Computed properties of UAs2O6 (C2/m)

This crystal was built from USb2O6 (C2/m) by replacing Sb by As.

How was it computed?
r2SCAN+D3(BJ): meta-GGA DFT (our DFT code), gave the structure
HSE06+D3(BJ): hybrid DFT (our DFT code), relaxed for itself
rVV10: plane-wave DFT (our DFT code), relaxed for itself

Computing times, on virtual CPUs of a shared AMD EPYC server
Method | k-points | One run
r2SCAN+D3(BJ) (our DFT code) | 7×7×5 | 82 s on 1 CPU
rVV10 (our DFT code) | 7×7×5 | 47 s on 1 CPU
mTASK (VASP) | 7×7×5 | not given
mBJ (VASP) | 7×7×5 | not given
HISS+SOC (our DFT code) | 4×4×3 | 2.1 min on 12 CPUs
HSE06+D3(BJ) (our DFT code) | 4×4×3 | 81 s on 2 CPUs
One run is the wall time to compute the 9-atom cell from scratch, at fixed geometry with those k-points, plus any analysis of its bands, orbitals and charges, which differs between methods. Semilocal runs correct the energies, forces and stresses of HSE06+D3(BJ) (our DFT code) for a coarse k-mesh, and a single run's time leaves them out.

Spin-orbit coupling is strong in a 5f shell, and a method leaves it out unless its name or settings say otherwise. Spin-orbit coupling splits 5f bands by about 1 eV, so the gaps, masses and densities of states of a method without it are rough. HSE06+D3(BJ) (our DFT code): In tests on layered crystals, this functional made a layer's own lattice about 1% too small, and put the layers about 3% too close. The HSE06+D3(BJ) k-mesh is coarse, which can put its gap about 0.05 eV off.

Where are the atoms?
data_UAs2O6
_symmetry_space_group_name_H-M 'C2/m'
_symmetry_Int_Tables_number 12
_cell_length_a 12.946
_cell_length_b 3.979
_cell_length_c 4.923
_cell_angle_alpha 90
_cell_angle_beta 102.25
_cell_angle_gamma 90
loop_
_atom_site_label
_atom_site_fract_x
_atom_site_fract_y
_atom_site_fract_z
O1 0.4159 0 0.1603
O2 0.2953 0 0.6036
O3 0.0771 0 0.3777
As1 0.1978 0 0.2688
U1 0 0.5 0.5

What does the calculation predict?
Property | Method and value
Band gap (eV) | r2SCAN+D3(BJ) gives 1.77, HSE06+D3(BJ) gives 3.18, rVV10 gives 1.63
Formation energy (eV/atom) | r2SCAN+D3(BJ) gives −2.136, rVV10 gives −2.155
Volume per atom (Å³) | r2SCAN+D3(BJ) gives 13.77, HSE06+D3(BJ) gives 13.58, rVV10 gives 14.20
Harmonic-mean hole mass (m_e) | r2SCAN+D3(BJ) gives 1.32, HSE06+D3(BJ) gives 1.08, rVV10 gives 1.51

In r2SCAN+D3(BJ) the conduction edge is mainly U f.

What is known of its stability?
At 0 K, rVV10 finds it unstable, with imaginary vibration at the zone centre (down to 158i cm⁻¹).